Relaxed structures: GaAl3Sb4

In GaAl3Sb4, one Ga atom in 4 was replaced by Si, Ge or Cd. All runs used one cell of 32 atoms, in which the atoms and the lattice relaxed.

GaAl3Sb4 (P3m1), relaxed in r2SCAN (VASP):
{"group": "P3m1", "cell": {"a": 4.352, "c": 14.337}, "sites": [["Al", "1a", 0, 0, 0.2498], ["Al", "1c", "2/3", "1/3", 0.5005], ["Al", "1c", "2/3", "1/3", 0.9993], ["Ga", "1a", 0, 0, 0.7493], ["Sb", "1a", 0, 0, 0.0625], ["Sb", "1a", 0, 0, 0.5633], ["Sb", "1c", "2/3", "1/3", 0.3132], ["Sb", "1c", "2/3", "1/3", 0.8119]]}

GaAl3Sb4 (P3m1), relaxed in HSE06 (VASP):
{"group": "P3m1", "cell": {"a": 4.345, "c": 14.311}, "sites": [["Al", "1a", 0, 0, 0.2498], ["Al", "1c", "2/3", "1/3", 0.5003], ["Al", "1c", "2/3", "1/3", 0.9995], ["Ga", "1a", 0, 0, 0.7495], ["Sb", "1a", 0, 0, 0.0626], ["Sb", "1a", 0, 0, 0.5631], ["Sb", "1c", "2/3", "1/3", 0.313], ["Sb", "1c", "2/3", "1/3", 0.812]]}

Si substituting for Ga in GaAl3Sb4 (P3m1), 1 in 4, relaxed in r2SCAN (VASP):
{"group": "P3m1", "cell": {"a": 8.725, "c": 14.282}, "sites": [["Al", "1a", 0, 0, 0.7505], ["Al", "1b", "1/3", "2/3", 0.5008], ["Al", "1b", "1/3", "2/3", 0.9999], ["Al", "3d", 0.3331, 0.1666, 0.0011], ["Al", "3d", 0.334, 0.167, 0.4978], ["Al", "3d", 0.5003, 0.0006, 0.7499], ["Ga", "3d", 0.0027, 0.5014, 0.2515], ["Sb", "1a", 0, 0, 0.4328], ["Sb", "1a", 0, 0, 0.9384], ["Sb", "1b", "1/3", "2/3", 0.1878], ["Sb", "1b", "1/3", "2/3", 0.6882], ["Sb", "3d", 0.0011, 0.5005, 0.4374], ["Sb", "3d", 0.3324, 0.1662, 0.6862], ["Sb", "3d", 0.3345, 0.1672, 0.1896], ["Sb", "3d", 0.5003, 0.0006, 0.9381], ["Si", "1a", 0, 0, 0.2473]]}

Si substituting for Ga in GaAl3Sb4 (P3m1), 1 in 4, relaxed in PBEsol (VASP):
{"group": "P3m1", "cell": {"a": 8.703, "c": 14.219}, "sites": [["Al", "1a", 0, 0, 0.7506], ["Al", "1b", "1/3", "2/3", 0.5011], ["Al", "1b", "1/3", "2/3", 0.9995], ["Al", "3d", 0.3332, 0.1666, 0.0013], ["Al", "3d", 0.3337, 0.1669, 0.4974], ["Al", "3d", 0.5005, 0.001, 0.7497], ["Ga", "3d", 0.0034, 0.5017, 0.2515], ["Sb", "1a", 0, 0, 0.4321], ["Sb", "1a", 0, 0, 0.9389], ["Sb", "1b", "1/3", "2/3", 0.1877], ["Sb", "1b", "1/3", "2/3", 0.6887], ["Sb", "3d", 0.0013, 0.5006, 0.4375], ["Sb", "3d", 0.3321, 0.166, 0.6861], ["Sb", "3d", 0.3349, 0.1674, 0.1901], ["Sb", "3d", 0.5004, 0.0008, 0.9383], ["Si", "1a", 0, 0, 0.2466]]}

Si substituting for Ga in GaAl3Sb4 (P3m1), 1 in 4, relaxed in HSE06 (VASP):
{"group": "P3m1", "cell": {"a": 8.711, "c": 14.233}, "sites": [["Al", "1a", 0, 0, 0.7511], ["Al", "1b", "1/3", "2/3", 0.501], ["Al", "1b", "1/3", "2/3", 0.9992], ["Al", "3d", 0.3331, 0.1666, 0.4978], ["Al", "3d", 0.3341, 0.167, 0.0011], ["Al", "3d", 0.5004, 0.0008, 0.7496], ["Ga", "3d", 0.0025, 0.5012, 0.2516], ["Sb", "1a", 0, 0, 0.4322], ["Sb", "1a", 0, 0, 0.9394], ["Sb", "1b", "1/3", "2/3", 0.1875], ["Sb", "1b", "1/3", "2/3", 0.6885], ["Sb", "3d", 0.0008, 0.5004, 0.438], ["Sb", "3d", 0.332, 0.166, 0.6863], ["Sb", "3d", 0.3358, 0.1679, 0.1897], ["Sb", "3d", 0.5003, 0.0006, 0.938], ["Si", "1a", 0, 0, 0.2461]]}

Ge substituting for Ga in GaAl3Sb4 (P3m1), 1 in 4, relaxed in r2SCAN (VASP):
{"group": "P3m1", "cell": {"a": 8.729, "c": 14.33}, "sites": [["Al", "1a", 0, 0, 0.7511], ["Al", "1b", "1/3", "2/3", 0.0001], ["Al", "1b", "1/3", "2/3", 0.5001], ["Al", "3d", 0.0001, 0.5001, 0.7499], ["Al", "3d", 0.3338, 0.1669, 0.4993], ["Al", "3d", 0.3347, 0.1674, 0.0001], ["Ga", "3d", 0.0017, 0.5008, 0.2517], ["Ge", "1a", 0, 0, 0.2475], ["Sb", "1a", 0, 0, 0.4377], ["Sb", "1a", 0, 0, 0.939], ["Sb", "1b", "1/3", "2/3", 0.1877], ["Sb", "1b", "1/3", "2/3", 0.6872], ["Sb", "3d", 0.0004, 0.5002, 0.4374], ["Sb", "3d", 0.0005, 0.5002, 0.9372], ["Sb", "3d", 0.3328, 0.1664, 0.6871], ["Sb", "3d", 0.3416, 0.1708, 0.1875]]}

Ge substituting for Ga in GaAl3Sb4 (P3m1), 1 in 4, relaxed in PBEsol (VASP):
{"group": "P3m1", "cell": {"a": 8.71, "c": 14.261}, "sites": [["Al", "1a", 0, 0, 0.7513], ["Al", "1b", "1/3", "2/3", 0.0001], ["Al", "1b", "1/3", "2/3", 0.5002], ["Al", "3d", 0.3338, 0.1669, 0.4989], ["Al", "3d", 0.3348, 0.1674, 0.0002], ["Al", "3d", 0.5, 0.0001, 0.7496], ["Ga", "3d", 0.0028, 0.5014, 0.2518], ["Ge", "1a", 0, 0, 0.2464], ["Sb", "1a", 0, 0, 0.4364], ["Sb", "1a", 0, 0, 0.9395], ["Sb", "1b", "1/3", "2/3", 0.1882], ["Sb", "1b", "1/3", "2/3", 0.6875], ["Sb", "3d", 0.0005, 0.5002, 0.4375], ["Sb", "3d", 0.0005, 0.5003, 0.9374], ["Sb", "3d", 0.3324, 0.1662, 0.687], ["Sb", "3d", 0.3422, 0.1711, 0.188]]}

Ge substituting for Ga in GaAl3Sb4 (P3m1), 1 in 4, relaxed in HSE06 (VASP):
{"group": "P3m1", "cell": {"a": 8.719, "c": 14.292}, "sites": [["Al", "1a", 0, 0, 0.7514], ["Al", "1b", "1/3", "2/3", 0.5002], ["Al", "1b", "1/3", "2/3", 0.9997], ["Al", "3d", 0.3333, 0.1667, 0.4994], ["Al", "3d", 0.3354, 0.1677, 0], ["Al", "3d", 0.5, 0, 0.7496], ["Ga", "3d", 0.002, 0.501, 0.2519], ["Ge", "1a", 0, 0, 0.2463], ["Sb", "1a", 0, 0, 0.437], ["Sb", "1a", 0, 0, 0.9396], ["Sb", "1b", "1/3", "2/3", 0.1877], ["Sb", "1b", "1/3", "2/3", 0.6873], ["Sb", "3d", 0.0002, 0.5001, 0.4379], ["Sb", "3d", 0.0005, 0.5002, 0.9371], ["Sb", "3d", 0.3326, 0.1663, 0.6872], ["Sb", "3d", 0.3428, 0.1714, 0.1875]]}

Cd substituting for Ga in GaAl3Sb4 (P3m1), 1 in 4, relaxed in r2SCAN (VASP):
{"group": "P3m1", "cell": {"a": 8.711, "c": 14.446}, "sites": [["Al", "1a", 0, 0, 0.751], ["Al", "1b", "1/3", "2/3", 0.0025], ["Al", "1b", "1/3", "2/3", 0.4973], ["Al", "3d", 0.0019, 0.501, 0.7502], ["Al", "3d", 0.3336, 0.1668, 0.5025], ["Al", "3d", 0.3368, 0.1684, 0.9991], ["Cd", "1a", 0, 0, 0.2555], ["Ga", "3d", 0.5016, 0.0032, 0.2508], ["Sb", "1a", 0, 0, 0.4454], ["Sb", "1a", 0, 0, 0.9378], ["Sb", "1b", "1/3", "2/3", 0.1892], ["Sb", "1b", "1/3", "2/3", 0.6839], ["Sb", "3d", 0.0026, 0.5013, 0.9357], ["Sb", "3d", 0.3349, 0.1675, 0.6884], ["Sb", "3d", 0.342, 0.171, 0.1835], ["Sb", "3d", 0.5009, 0.0017, 0.4359]]}

Cd substituting for Ga in GaAl3Sb4 (P3m1), 1 in 4, relaxed in PBEsol (VASP):
{"group": "P3m1", "cell": {"a": 8.685, "c": 14.389}, "sites": [["Al", "1a", 0, 0, 0.7509], ["Al", "1b", "1/3", "2/3", 0.0032], ["Al", "1b", "1/3", "2/3", 0.4967], ["Al", "3d", 0.0023, 0.5012, 0.7503], ["Al", "3d", 0.3337, 0.1668, 0.5025], ["Al", "3d", 0.3367, 0.1683, 0.9992], ["Cd", "1a", 0, 0, 0.2552], ["Ga", "3d", 0.5018, 0.0036, 0.2505], ["Sb", "1a", 0, 0, 0.4446], ["Sb", "1a", 0, 0, 0.9379], ["Sb", "1b", "1/3", "2/3", 0.1899], ["Sb", "1b", "1/3", "2/3", 0.6834], ["Sb", "3d", 0.0029, 0.5014, 0.9359], ["Sb", "3d", 0.335, 0.1675, 0.6884], ["Sb", "3d", 0.3406, 0.1703, 0.184], ["Sb", "3d", 0.501, 0.002, 0.4355]]}

Cd substituting for Ga in GaAl3Sb4 (P3m1), 1 in 4, relaxed in HSE06 (VASP):
{"group": "P3m1", "cell": {"a": 8.695, "c": 14.426}, "sites": [["Al", "1a", 0, 0, 0.7507], ["Al", "1b", "1/3", "2/3", 0.002], ["Al", "1b", "1/3", "2/3", 0.4977], ["Al", "3d", 0.0018, 0.5009, 0.7501], ["Al", "3d", 0.3334, 0.1667, 0.5028], ["Al", "3d", 0.3366, 0.1683, 0.9985], ["Cd", "1a", 0, 0, 0.2557], ["Ga", "3d", 0.5014, 0.0028, 0.2511], ["Sb", "1a", 0, 0, 0.4458], ["Sb", "1a", 0, 0, 0.9376], ["Sb", "1b", "1/3", "2/3", 0.1887], ["Sb", "1b", "1/3", "2/3", 0.6843], ["Sb", "3d", 0.0025, 0.5013, 0.9356], ["Sb", "3d", 0.3349, 0.1674, 0.6886], ["Sb", "3d", 0.3424, 0.1712, 0.183], ["Sb", "3d", 0.5009, 0.0017, 0.4364]]}
